Relaxed structures: HgZn4Te5

Films of HgZn4Te5 with (100) faces were cut to different thicknesses. Each has the bulk's composition, and bare surfaces. Indices refer to the conventional cell of the ordered crystal (I-4m2). On the cubic axes of the simpler crystal in which Zn and Hg aren't told apart, (100) is of the type {110}. The in-plane lattice was held at the bulk's, and all atoms relaxed.

HgZn4Te5 (I-4m2), relaxed in HSE06:
{"group": "I-4m2", "cell": {"a": 4.404, "c": 31.16}, "sites": [["Hg", "2a", 0, 0, 0], ["Te", "2c", 0, 0.5, 0.25], ["Te", "4f", 0, 0.5, 0.0562], ["Te", "4f", 0, 0.5, 0.6529], ["Zn", "4e", 0, 0, 0.2015], ["Zn", "4e", 0, 0, 0.3957]]}

The (100) surface of HgZn4Te5 (I-4m2), 4.4 Å film, relaxed in HSE06:
20
Lattice="4.4045 0 0 0 31.1602 0 0 0 15.1765" pbc="T T F"
Te 0 14.135 6.15
Te 0 1.904 6.157
Te 0 20.452 6.321
Te 0 26.737 6.344
Te 0 8.007 6.371
Zn 2.202 2.951 7.136
Zn 2.202 21.554 7.224
Zn 2.202 9.095 7.289
Hg 2.202 15.395 7.251
Zn 2.202 27.779 7.322
Zn 0 12.199 7.855
Zn 0 24.676 7.888
Hg 0 30.976 7.926
Zn 0 5.974 7.952
Zn 0 18.532 8.04
Te 2.202 11.157 8.833
Te 2.202 23.588 8.805
Te 2.202 4.872 8.856
Te 2.202 17.484 9.019
Te 2.202 29.715 9.027

The (100) surface of HgZn4Te5 (I-4m2), 4.4 Å film, relaxed in PBEsol:
20
Lattice="4.353 0 0 0 30.7689 0 0 0 15.1765" pbc="T T F"
Te 0 1.954 6.205
Te 0 13.901 6.22
Te 0 7.901 6.3
Te 0 20.274 6.284
Te 0 26.317 6.31
Zn 2.177 2.971 7.205
Zn 2.177 21.327 7.238
Zn 2.177 8.954 7.253
Hg 2.177 15.191 7.301
Zn 2.177 27.362 7.275
Zn 0 5.942 7.938
Zn 0 11.977 7.901
Zn 0 24.339 7.923
Hg 0 30.575 7.875
Zn 0 18.356 7.971
Te 2.177 4.889 8.892
Te 2.177 10.933 8.866
Te 2.177 23.286 8.876
Te 2.177 17.339 8.972
Te 2.177 29.285 8.957

The (100) surface of HgZn4Te5 (I-4m2), 4.4 Å film, relaxed in r2SCAN:
20
Lattice="4.3837 0 0 0 31.0889 0 0 0 15.1765" pbc="T T F"
Te 0 14.085 6.129
Te 0 1.907 6.15
Te 0 20.402 6.336
Te 0 26.69 6.349
Te 0 7.999 6.392
Zn 2.192 2.939 7.137
Zn 2.192 21.499 7.235
Zn 2.192 9.08 7.309
Hg 2.192 15.356 7.257
Zn 2.192 27.715 7.338
Zn 0 12.17 7.839
Zn 0 5.954 7.941
Zn 0 24.624 7.868
Hg 0 30.901 7.919
Zn 0 18.484 8.04
Te 2.192 4.858 8.841
Te 2.192 11.146 8.827
Te 2.192 23.543 8.784
Te 2.192 17.452 9.026
Te 2.192 29.63 9.048

The (100) surface of HgZn4Te5 (I-4m2), 6.5 Å film, relaxed in HSE06:
30
Lattice="4.4045 0 0 0 31.1602 0 0 0 17.353" pbc="T T F"
Te 0 1.755 6.202
Te 0 7.759 6.348
Te 0 13.809 6.315
Te 0 20.373 6.348
Te 0 26.48 6.348
Zn 2.202 2.969 6.896
Hg 2.202 15.322 6.948
Zn 2.202 9.01 6.968
Zn 2.202 21.626 6.965
Zn 2.202 27.734 6.963
Hg 0 0.384 8.677
Te 2.202 4.886 8.677
Zn 0 6.458 8.677
Te 2.202 10.993 8.677
Zn 0 12.573 8.677
Te 2.202 17.501 8.677
Zn 0 19.071 8.677
Te 2.202 23.608 8.677
Zn 0 25.179 8.677
Te 2.202 29.708 8.677
Zn 2.202 9.01 10.385
Hg 2.202 15.322 10.405
Zn 2.202 21.626 10.388
Zn 2.202 27.734 10.39
Zn 2.202 2.969 10.457
Te 0 7.759 11.005
Te 0 13.809 11.038
Te 0 20.373 11.005
Te 0 26.48 11.005
Te 0 1.755 11.151

The (100) surface of HgZn4Te5 (I-4m2), 6.5 Å film, relaxed in PBEsol:
30
Lattice="4.353 0 0 0 30.7689 0 0 0 17.353" pbc="T T F"
Te 0 1.737 6.201
Te 0 13.604 6.335
Te 0 7.638 6.363
Te 0 20.124 6.363
Te 0 26.145 6.363
Zn 2.177 2.923 6.935
Zn 2.177 8.867 7.02
Hg 2.177 15.121 7.002
Zn 2.177 21.355 7.018
Zn 2.177 27.378 7.014
Hg 0 0.42 8.677
Te 2.177 4.835 8.677
Zn 0 6.381 8.677
Te 2.177 10.856 8.677
Zn 0 12.411 8.677
Te 2.177 17.319 8.677
Zn 0 18.865 8.677
Te 2.177 23.342 8.677
Zn 0 24.889 8.677
Te 2.177 29.356 8.677
Zn 2.177 8.867 10.333
Zn 2.177 21.355 10.335
Zn 2.177 27.378 10.339
Zn 2.177 2.923 10.418
Hg 2.177 15.121 10.351
Te 0 7.638 10.99
Te 0 13.604 11.018
Te 0 20.124 10.99
Te 0 26.145 10.99
Te 0 1.737 11.152

The (100) surface of HgZn4Te5 (I-4m2), 6.5 Å film, relaxed in r2SCAN:
30
Lattice="4.3837 0 0 0 31.0889 0 0 0 17.353" pbc="T T F"
Te 0 1.771 6.186
Te 0 13.748 6.327
Te 0 7.729 6.357
Te 0 20.344 6.356
Te 0 26.423 6.358
Zn 2.192 2.96 6.912
Zn 2.192 8.963 6.999
Hg 2.192 15.28 6.983
Zn 2.192 21.579 6.996
Zn 2.192 27.66 6.997
Hg 0 0.423 8.677
Te 2.192 4.872 8.677
Zn 0 6.438 8.677
Te 2.192 10.954 8.677
Zn 0 12.527 8.677
Te 2.192 17.492 8.677
Zn 0 19.054 8.677
Te 2.192 23.567 8.677
Zn 0 25.131 8.677
Te 2.192 29.643 8.677
Zn 2.192 2.96 10.441
Zn 2.192 8.963 10.354
Hg 2.192 15.28 10.37
Zn 2.192 21.579 10.358
Zn 2.192 27.66 10.356
Te 0 7.729 10.996
Te 0 13.748 11.026
Te 0 20.344 10.997
Te 0 26.423 10.995
Te 0 1.771 11.167

The (100) surface of HgZn4Te5 (I-4m2), 8.7 Å film, relaxed in HSE06:
40
Lattice="4.4045 0 0 0 31.1602 0 0 0 19.5295" pbc="T T F"
Te 0 1.808 6.198
Te 0 13.796 6.177
Te 0 20.401 6.226
Te 0 7.749 6.338
Te 0 26.481 6.33
Zn 2.202 2.945 7.046
Hg 2.202 15.251 6.965
Zn 2.202 21.574 6.992
Zn 2.202 8.952 7.065
Zn 2.202 27.66 7.094
Zn 0 18.94 8.416
Hg 0 0.195 8.469
Zn 0 12.489 8.451
Zn 0 25.051 8.543
Zn 0 6.377 8.587
Te 2.202 17.427 8.645
Te 2.202 10.962 8.722
Te 2.202 23.518 8.726
Te 2.202 4.845 8.825
Te 2.202 29.602 8.827
Te 0 14.022 10.702
Te 0 20.425 10.704
Te 0 7.938 10.803
Te 0 26.542 10.807
Te 0 1.847 10.885
Zn 2.202 21.957 10.942
Zn 2.202 9.471 10.986
Zn 2.202 3.359 11.113
Hg 2.202 15.775 11.061
Zn 2.202 28.069 11.078
Zn 0 12.079 12.435
Zn 0 5.994 12.537
Zn 0 18.526 12.483
Zn 0 24.533 12.465
Hg 0 30.832 12.564
Te 2.202 10.901 13.199
Te 2.202 23.329 13.192
Te 2.202 4.82 13.304
Te 2.202 17.388 13.331
Te 2.202 29.376 13.353

The (100) surface of HgZn4Te5 (I-4m2), 8.7 Å film, relaxed in PBEsol:
40
Lattice="4.353 0 0 0 30.7689 0 0 0 19.5295" pbc="T T F"
Te 0 1.793 6.205
Te 0 13.603 6.208
Te 0 20.144 6.256
Te 0 7.646 6.361
Te 0 26.126 6.359
Hg 2.177 15.057 7.031
Zn 2.177 2.898 7.084
Zn 2.177 8.826 7.119
Zn 2.177 21.293 7.052
Zn 2.177 27.284 7.149
Zn 0 18.729 8.444
Hg 0 0.207 8.479
Zn 0 12.335 8.471
Zn 0 6.305 8.597
Zn 0 24.74 8.567
Te 2.177 10.831 8.74
Te 2.177 17.238 8.673
Te 2.177 4.796 8.831
Te 2.177 23.229 8.752
Te 2.177 29.225 8.842
Te 0 13.841 10.687
Te 0 20.18 10.698
Te 0 7.845 10.777
Te 0 26.215 10.789
Te 0 1.854 10.857
Zn 2.177 21.69 10.932
Zn 2.177 9.355 10.963
Zn 2.177 3.344 11.086
Hg 2.177 15.592 11.05
Zn 2.177 27.719 11.058
Zn 0 11.899 12.38
Zn 0 18.283 12.445
Zn 0 24.211 12.411
Zn 0 5.909 12.477
Hg 0 30.441 12.499
Te 2.177 10.741 13.171
Te 2.177 23.031 13.168
Te 2.177 4.759 13.273
Te 2.177 17.177 13.325
Te 2.177 28.987 13.321

The (100) surface of HgZn4Te5 (I-4m2), 8.7 Å film, relaxed in r2SCAN:
40
Lattice="4.3837 0 0 0 31.0889 0 0 0 19.5295" pbc="T T F"
Te 0 1.83 6.189
Te 0 13.735 6.189
Te 0 20.363 6.241
Te 0 7.727 6.35
Te 0 26.412 6.352
Hg 2.192 15.205 7.006
Zn 2.192 21.52 7.021
Zn 2.192 2.941 7.062
Zn 2.192 8.916 7.089
Zn 2.192 27.576 7.131
Zn 0 18.918 8.429
Hg 0 0.214 8.465
Zn 0 12.451 8.459
Zn 0 6.369 8.596
Te 2.192 17.413 8.648
Zn 0 24.993 8.56
Te 2.192 10.929 8.722
Te 2.192 23.465 8.732
Te 2.192 4.842 8.823
Te 2.192 29.524 8.837
Te 0 13.98 10.693
Te 0 20.386 10.707
Te 0 7.921 10.797
Te 0 26.474 10.808
Te 0 1.869 10.882
Zn 2.192 21.913 10.934
Zn 2.192 9.448 10.97
Zn 2.192 3.374 11.1
Hg 2.192 15.758 11.064
Zn 2.192 27.995 11.07
Zn 0 12.032 12.399
Zn 0 24.461 12.44
Zn 0 5.976 12.509
Zn 0 18.486 12.468
Hg 0 30.749 12.523
Te 2.192 10.868 13.177
Te 2.192 23.272 13.18
Te 2.192 4.819 13.289
Te 2.192 17.374 13.341
Te 2.192 29.279 13.341
